Relaxed structures: Ba4GeTeI2

In Ba4GeTeI2, one Ge atom in 4 was replaced by N, Si or Sb. All runs used one cell of 32 atoms, in which the atoms and the lattice relaxed.

N substituting for Ge in Ba4GeTeI2 (P2/m), 1 in 4, relaxed in r2SCAN:
32
Lattice="-5.7311 -0.0001 -8.2707 8.5773 9.8097 -0.0139 8.5766 -9.809 -0.0136" pbc="T T T"
Te -1.534 -2.409 -8.259
Te 7.21 2.41 -8.275
Ba 9.342 -0.002 -6.903
Ba 4.043 -7.449 -6.64
Ba 0.177 -4.873 -6.5
Ba 4.202 -2.425 -6.515
Ba 0.168 0.013 -6.505
Ba 4.197 2.385 -6.516
Ba 0.119 4.876 -6.489
Ba 4.22 7.189 -6.408
I 5.711 -4.968 -4.157
I 10.009 -2.401 -4.218
I 9.982 2.409 -4.201
I 5.712 4.863 -4.157
I 5.712 9.771 -4.157
I 1.413 -2.403 -4.096
I 5.689 -0.001 -4.143
I 1.44 2.412 -4.113
Ba 7.205 7.19 -1.907
Ba 11.247 -4.872 -1.813
Ba 7.22 -2.425 -1.798
Ba 11.256 0.014 -1.808
Ba 7.226 2.385 -1.797
Ba 11.306 4.875 -1.824
Ba 7.382 -7.449 -1.676
Ba 2.091 -0.001 -1.416
Te 12.958 -2.407 -0.053
N 8.579 -9.251 -0.024
Ge 8.577 -4.893 -0.022
Ge 8.577 0.011 -0.022
Te 4.215 2.412 -0.037
Ge 8.578 5.015 -0.021

N substituting for Ge in Ba4GeTeI2 (P2/m), 1 in 4, relaxed in PBEsol:
32
Lattice="-5.6424 0 -8.1065 8.4289 9.5979 -0.0028 8.4283 -9.5974 -0.0024" pbc="T T T"
Te -1.507 -2.363 -8.094
Te 7.075 2.35 -8.088
Ba 9.145 -0.02 -6.714
Ba 3.967 -7.327 -6.481
Ba 0.141 -4.773 -6.33
Ba 4.132 -2.382 -6.348
Ba 0.137 0.01 -6.335
Ba 4.129 2.355 -6.346
Ba 0.091 4.764 -6.327
Ba 4.13 7.099 -6.263
I 5.607 -4.878 -4.063
I 9.811 -2.36 -4.108
I 9.792 2.355 -4.098
I 5.608 4.798 -4.064
I 5.608 9.579 -4.064
I 1.403 -2.365 -4.02
I 5.563 0.004 -4.036
I 1.422 2.36 -4.031
Ba 7.088 7.098 -1.866
Ba 11.077 -4.771 -1.797
Ba 7.082 -2.382 -1.778
Ba 11.08 0.01 -1.791
Ba 7.085 2.355 -1.781
Ba 11.127 4.762 -1.799
Ba 7.251 -7.327 -1.65
Ba 2.087 -0.019 -1.423
N 8.433 -9.083 -0.014
Ge 8.429 -4.794 -0.011
Te 12.724 -2.36 -0.031
Ge 8.429 0.025 -0.011
Te 4.144 2.354 -0.035
Ge 8.429 4.931 -0.01

Si substituting for Ge in Ba4GeTeI2 (P2/m), 1 in 4, relaxed in r2SCAN:
{"group": "C2/m", "cell": {"a": 17.379, "b": 19.907, "c": 10.143, "beta": 124.99}, "sites": [["Ba", "4i", 0.226, 0, 0.2123], ["Ba", "4i", 0.2264, 0.5, 0.2126], ["Ba", "8j", 0.005, 0.1248, 0.7888], ["Ba", "8j", 0.005, 0.375, 0.7885], ["Ba", "8j", 0.2264, 0.25, 0.2127], ["Ge", "2b", 0, 0.5, 0], ["Ge", "4g", 0, 0.2499, 0], ["I", "2c", 0, 0, 0.5], ["I", "2d", 0, 0.5, 0.5], ["I", "4h", 0, 0.25, 0.5], ["I", "8j", 0.25, 0.125, 0.5], ["Si", "2a", 0, 0, 0], ["Te", "8j", 0.25, 0.125, 0]]}

Si substituting for Ge in Ba4GeTeI2 (P2/m), 1 in 4, relaxed in PBEsol:
{"group": "C2/m", "cell": {"a": 17.062, "b": 19.429, "c": 9.936, "beta": 125.29}, "sites": [["Ba", "4i", 0.23, 0, 0.2182], ["Ba", "4i", 0.2307, 0.5, 0.2188], ["Ba", "8j", 0.0044, 0.1247, 0.7838], ["Ba", "8j", 0.0044, 0.375, 0.7833], ["Ba", "8j", 0.2308, 0.25, 0.2189], ["Ge", "2b", 0, 0.5, 0], ["Ge", "4g", 0, 0.25, 0], ["I", "2c", 0, 0, 0.5], ["I", "2d", 0, 0.5, 0.5], ["I", "4h", 0, 0.2499, 0.5], ["I", "8j", 0.25, 0.375, 0.5], ["Si", "2a", 0, 0, 0], ["Te", "8j", 0.25, 0.125, 0]]}

Sb substituting for Ge in Ba4GeTeI2 (P2/m), 1 in 4, relaxed in r2SCAN:
{"group": "C2/m", "cell": {"a": 17.387, "b": 19.96, "c": 10.099, "beta": 125.17}, "sites": [["Ba", "4i", 0.2279, 0.5, 0.2154], ["Ba", "4i", 0.2382, 0, 0.2231], ["Ba", "8j", 0.0046, 0.3757, 0.789], ["Ba", "8j", 0.0056, 0.1311, 0.7819], ["Ba", "8j", 0.2277, 0.2505, 0.2153], ["Ge", "2b", 0, 0.5, 0], ["Ge", "4g", 0, 0.2496, 0], ["I", "2c", 0, 0, 0.5], ["I", "2d", 0, 0.5, 0.5], ["I", "4h", 0, 0.2521, 0.5], ["I", "8j", 0.2492, 0.1244, 0.4977], ["Sb", "2a", 0, 0, 0], ["Te", "8j", 0.2499, 0.1249, 0.0008]]}

Sb substituting for Ge in Ba4GeTeI2 (P2/m), 1 in 4, relaxed in PBEsol:
{"group": "C2/m", "cell": {"a": 17.075, "b": 19.604, "c": 9.883, "beta": 125.34}, "sites": [["Ba", "4i", 0.2306, 0.5, 0.2194], ["Ba", "4i", 0.2397, 0, 0.2264], ["Ba", "8j", 0.0039, 0.3756, 0.7851], ["Ba", "8j", 0.0051, 0.1305, 0.7785], ["Ba", "8j", 0.2303, 0.2504, 0.2194], ["Ge", "2b", 0, 0.5, 0], ["Ge", "4g", 0, 0.2495, 0], ["I", "2c", 0, 0, 0.5], ["I", "2d", 0, 0.5, 0.5], ["I", "4h", 0, 0.2526, 0.5], ["I", "8j", 0.249, 0.1245, 0.4977], ["Sb", "2a", 0, 0, 0], ["Te", "8j", 0.25, 0.125, 0.0009]]}
